Relaxed structures: PtPdSi2

The crystal structure of PtPdSi2 was changed from Fm-3m to R3m or P4/mmm. The composition was held, and the atoms and the lattice relaxed within each structure's symmetry.

PtPdSi2 (Fm-3m), unstable to distortion according to a learned potential, relaxed in PBEsol (VASP):
{"group": "Fm-3m", "cell": {"a": 6.065}, "sites": [["Pd", "4a", 0, 0, 0], ["Pt", "4b", 0, 0, 0.5], ["Si", "8c", 0.25, 0.25, 0.25]]}

PtPdSi2 (Fm-3m), unstable to distortion according to a learned potential, relaxed in TM (VASP):
{"group": "Fm-3m", "cell": {"a": 6.052}, "sites": [["Pd", "4a", 0, 0, 0], ["Pt", "4b", 0, 0, 0.5], ["Si", "8c", 0.25, 0.25, 0.25]]}

PtPdSi2 (R3m), relaxed in TM (VASP):
{"group": "R3m", "cell": {"a": 2.877, "c": 23.534}, "sites": [["Pd", "3a", 0, 0, 0.5822], ["Pt", "3a", 0, 0, 0.4185], ["Si", "3a", 0, 0, 0.8332], ["Si", "3a", 0, 0, 0.9994]]}

PtPdSi2 (P4/mmm), unstable to distortion according to a learned potential, relaxed in PBEsol (VASP):
{"group": "P4/mmm", "cell": {"a": 4.261, "c": 3.082}, "sites": [["Pd", "1a", 0, 0, 0], ["Pt", "1c", 0.5, 0.5, 0], ["Si", "2e", 0, 0.5, 0.5]]}

PtPdSi2 (P4/mmm), unstable to distortion according to a learned potential, relaxed in TM (VASP):
{"group": "P4/mmm", "cell": {"a": 4.251, "c": 3.078}, "sites": [["Pd", "1a", 0, 0, 0], ["Pt", "1c", 0.5, 0.5, 0], ["Si", "2e", 0, 0.5, 0.5]]}
